Relaxed structures: Mg2RuGa

In Mg2RuGa, one Ru atom in 8 was replaced by Mn, Co or Ag. All runs used one cell of 32 atoms, in which the atoms and the lattice relaxed.

Mg2RuGa (P63/mmc), relaxed in HSE06:
{"group": "P6_3/mmc", "cell": {"a": 4.317, "c": 8.649}, "sites": [["Ga", "2b", 0, 0, 0.25], ["Mg", "4f", "1/3", "2/3", 0.0803], ["Ru", "2d", "1/3", "2/3", 0.75]]}

Mn substituting for Ru in Mg2RuGa (P63/mmc), 1 in 8, spin-polarized, relaxed in r2SCAN:
{"group": "P-6m2", "cell": {"a": 8.667, "c": 8.735}, "sites": [["Ga", "1c", "1/3", "2/3", 0], ["Ga", "1d", "1/3", "2/3", 0.5], ["Ga", "3j", 0.3427, 0.1714, 0], ["Ga", "3k", 0.3331, 0.1666, 0.5], ["Mg", "2g", 0, 0, 0.3375], ["Mg", "2i", "2/3", "1/3", 0.1667], ["Mg", "6n", 0.1702, 0.3404, 0.1713], ["Mg", "6n", 0.502, 0.0039, 0.3322], ["Mn", "1a", 0, 0, 0], ["Ru", "1f", "2/3", "1/3", 0.5], ["Ru", "3j", 0.0037, 0.5018, 0], ["Ru", "3k", 0.1671, 0.3341, 0.5]]}

Mn substituting for Ru in Mg2RuGa (P63/mmc), 1 in 8, spin-polarized, relaxed in PBEsol:
{"group": "P-6m2", "cell": {"a": 8.632, "c": 8.65}, "sites": [["Ga", "1e", "2/3", "1/3", 0], ["Ga", "1f", "2/3", "1/3", 0.5], ["Ga", "3j", 0.1654, 0.3308, 0], ["Ga", "3k", 0.1667, 0.3334, 0.5], ["Mg", "2g", 0, 0, 0.1676], ["Mg", "2h", "1/3", "2/3", 0.3343], ["Mg", "6n", 0.331, 0.1655, 0.331], ["Mg", "6n", 0.5018, 0.0037, 0.171], ["Mn", "1c", "1/3", "2/3", 0], ["Ru", "1b", 0, 0, 0.5], ["Ru", "3j", 0.3354, 0.1677, 0], ["Ru", "3k", 0.5002, 0.0004, 0.5]]}

Mn substituting for Ru in Mg2RuGa (P63/mmc), 1 in 8, spin-polarized, relaxed in HSE06:
{"group": "P-6m2", "cell": {"a": 8.692, "c": 8.724}, "sites": [["Ga", "1c", "1/3", "2/3", 0], ["Ga", "1d", "1/3", "2/3", 0.5], ["Ga", "3j", 0.3499, 0.175, 0], ["Ga", "3k", 0.3326, 0.1663, 0.5], ["Mg", "2g", 0, 0, 0.3393], ["Mg", "2i", "2/3", "1/3", 0.1683], ["Mg", "6n", 0.1719, 0.3439, 0.1735], ["Mg", "6n", 0.5028, 0.0056, 0.3317], ["Mn", "1a", 0, 0, 0], ["Ru", "1f", "2/3", "1/3", 0.5], ["Ru", "3j", 0.0056, 0.5028, 0], ["Ru", "3k", 0.1674, 0.3349, 0.5]]}

Co substituting for Ru in Mg2RuGa (P63/mmc), 1 in 8, relaxed in r2SCAN:
{"group": "P-6m2", "cell": {"a": 8.599, "c": 8.688}, "sites": [["Co", "1b", 0, 0, 0.5], ["Ga", "1c", "1/3", "2/3", 0], ["Ga", "1d", "1/3", "2/3", 0.5], ["Ga", "3j", 0.3332, 0.1666, 0], ["Ga", "3k", 0.3242, 0.1621, 0.5], ["Mg", "2g", 0, 0, 0.17], ["Mg", "2i", "2/3", "1/3", 0.3326], ["Mg", "6n", 0.0003, 0.5001, 0.1695], ["Mg", "6n", 0.1664, 0.3329, 0.3328], ["Ru", "1e", "2/3", "1/3", 0], ["Ru", "3j", 0.1664, 0.3328, 0], ["Ru", "3k", 0.5012, 0.0023, 0.5]]}

Co substituting for Ru in Mg2RuGa (P63/mmc), 1 in 8, relaxed in PBEsol:
{"group": "P-6m2", "cell": {"a": 8.588, "c": 8.618}, "sites": [["Co", "1a", 0, 0, 0], ["Ga", "1c", "1/3", "2/3", 0], ["Ga", "1d", "1/3", "2/3", 0.5], ["Ga", "3j", 0.3245, 0.1623, 0], ["Ga", "3k", 0.3331, 0.1666, 0.5], ["Mg", "2g", 0, 0, 0.3291], ["Mg", "2i", "2/3", "1/3", 0.1682], ["Mg", "6n", 0.0001, 0.5, 0.3298], ["Mg", "6n", 0.1666, 0.3332, 0.1682], ["Ru", "1f", "2/3", "1/3", 0.5], ["Ru", "3j", 0.5011, 0.0021, 0], ["Ru", "3k", 0.1664, 0.3328, 0.5]]}

Co substituting for Ru in Mg2RuGa (P63/mmc), 1 in 8, relaxed in HSE06:
{"group": "P-6m2", "cell": {"a": 8.598, "c": 8.663}, "sites": [["Co", "1a", 0, 0, 0], ["Ga", "1c", "1/3", "2/3", 0], ["Ga", "1d", "1/3", "2/3", 0.5], ["Ga", "3j", 0.3232, 0.1616, 0], ["Ga", "3k", 0.333, 0.1665, 0.5], ["Mg", "2g", 0, 0, 0.3284], ["Mg", "2i", "2/3", "1/3", 0.1691], ["Mg", "6n", 0.0002, 0.5001, 0.3297], ["Mg", "6n", 0.1671, 0.3343, 0.168], ["Ru", "1f", "2/3", "1/3", 0.5], ["Ru", "3j", 0.5019, 0.0037, 0], ["Ru", "3k", 0.1664, 0.3328, 0.5]]}

Ag substituting for Ru in Mg2RuGa (P63/mmc), 1 in 8, relaxed in r2SCAN:
{"group": "P-6m2", "cell": {"a": 8.691, "c": 8.696}, "sites": [["Ag", "1b", 0, 0, 0.5], ["Ga", "1c", "1/3", "2/3", 0], ["Ga", "1d", "1/3", "2/3", 0.5], ["Ga", "3j", 0.3334, 0.1667, 0], ["Ga", "3k", 0.3503, 0.1751, 0.5], ["Mg", "2g", 0, 0, 0.1619], ["Mg", "2i", "2/3", "1/3", 0.3302], ["Mg", "6n", 0.1705, 0.3409, 0.3298], ["Mg", "6n", 0.5016, 0.0031, 0.1682], ["Ru", "1e", "2/3", "1/3", 0], ["Ru", "3j", 0.1667, 0.3335, 0], ["Ru", "3k", 0.0034, 0.5017, 0.5]]}

Ag substituting for Ru in Mg2RuGa (P63/mmc), 1 in 8, relaxed in PBEsol:
{"group": "P-6m2", "cell": {"a": 8.675, "c": 8.629}, "sites": [["Ag", "1a", 0, 0, 0], ["Ga", "1c", "1/3", "2/3", 0], ["Ga", "1d", "1/3", "2/3", 0.5], ["Ga", "3j", 0.349, 0.1745, 0], ["Ga", "3k", 0.3334, 0.1667, 0.5], ["Mg", "2g", 0, 0, 0.3368], ["Mg", "2i", "2/3", "1/3", 0.1706], ["Mg", "6n", 0.1705, 0.341, 0.171], ["Mg", "6n", 0.5015, 0.003, 0.3312], ["Ru", "1f", "2/3", "1/3", 0.5], ["Ru", "3j", 0.0032, 0.5016, 0], ["Ru", "3k", 0.1667, 0.3333, 0.5]]}

Ag substituting for Ru in Mg2RuGa (P63/mmc), 1 in 8, relaxed in HSE06:
{"group": "P-6m2", "cell": {"a": 8.703, "c": 8.666}, "sites": [["Ag", "1f", "2/3", "1/3", 0.5], ["Ga", "1c", "1/3", "2/3", 0], ["Ga", "1d", "1/3", "2/3", 0.5], ["Ga", "3j", 0.3335, 0.1667, 0], ["Ga", "3k", 0.3139, 0.1569, 0.5], ["Mg", "2g", 0, 0, 0.3288], ["Mg", "2i", "2/3", "1/3", 0.1619], ["Mg", "6n", 0.0088, 0.5044, 0.3286], ["Mg", "6n", 0.1648, 0.3296, 0.1693], ["Ru", "1a", 0, 0, 0], ["Ru", "3j", 0.0006, 0.5003, 0], ["Ru", "3k", 0.1687, 0.3373, 0.5]]}
